Computed properties of NbSi3C2Ge2 (P-4m2)

This crystal was modelled from SnSi3C2Ge2 (P-4m2; itself made from SiGe by substitution) by replacing Sn by Ta, then replacing Ta by Nb.

How was it computed?
The geometry is from r2SCAN (VASP, 520 eV cutoff) under symmetry constraints. Values from the machine-learned potential SevenNet-l3i5 follow a separate relaxation.

Computing times, on virtual CPUs of a shared Intel Xeon server
Method | k-points | One run
r2SCAN (VASP) | 12×12×3 | not given
r2SCAN (GPAW) | 12×12×3 | 1.9 min on 4 CPUs
OFR2 (VASP) | 12×12×3 | not given
MS2 (GPAW) | 12×12×3 | 2.6 min on 6 CPUs
HSE06 (VASP) | 12×12×4 | not given
SevenNet-l3i5 | n/a | under 1 s on 1 CPU
One run is the wall time to compute the 8-atom cell from scratch, at fixed geometry with those k-points, plus any analysis of its bands, orbitals and charges, which differs between methods. HSE06 (VASP) takes its exact exchange from every second k-point along each axis.

A machine-learned potential finds that this structure, once disturbed, distorts and gains at least 49 meV per atom. The formation energy's elemental references include diamond-cubic C. The density of states is a broadened average over interpolated bands, and can be 20% or more from the value at the Fermi level itself.

Where are the atoms?
data_NbSi3C2Ge2
_symmetry_space_group_name_H-M 'P-4m2'
_symmetry_Int_Tables_number 115
_cell_length_a 3.06
_cell_length_b 3.06
_cell_length_c 12.496
_cell_angle_alpha 90
_cell_angle_beta 90
_cell_angle_gamma 90
loop_
_atom_site_label
_atom_site_fract_x
_atom_site_fract_y
_atom_site_fract_z
C1 0 0.5 0.4124
Si1 0 0 0.3254
Si2 0.5 0.5 0.5
Ge1 0.5 0 0.1758
Nb1 0.5 0.5 0

What is known of its stability?
At 0 K, SevenNet-l3i5 finds a vibration that is very soft or unstable. In r2SCAN it is unstable against its elements.

What does the calculation predict?
Property | Method and value
Formation energy (eV/atom) | r2SCAN gives 0.116, SevenNet-l3i5 gives 0.128
Volume per atom (Å³) | r2SCAN gives 14.63, SevenNet-l3i5 gives 15.25
Density of states at E_F (states/eV per atom) | r2SCAN gives 0.34

It has no band gap in r2SCAN. It has none in HSE06 either. With 15×15×4 k-points in place of 12×12×3, r2SCAN gives a density of states at E_F of 0.31 states/eV per atom. The tight-binding model GFN1-xTB has no result, as its cell changes shape by over a third as it relaxes.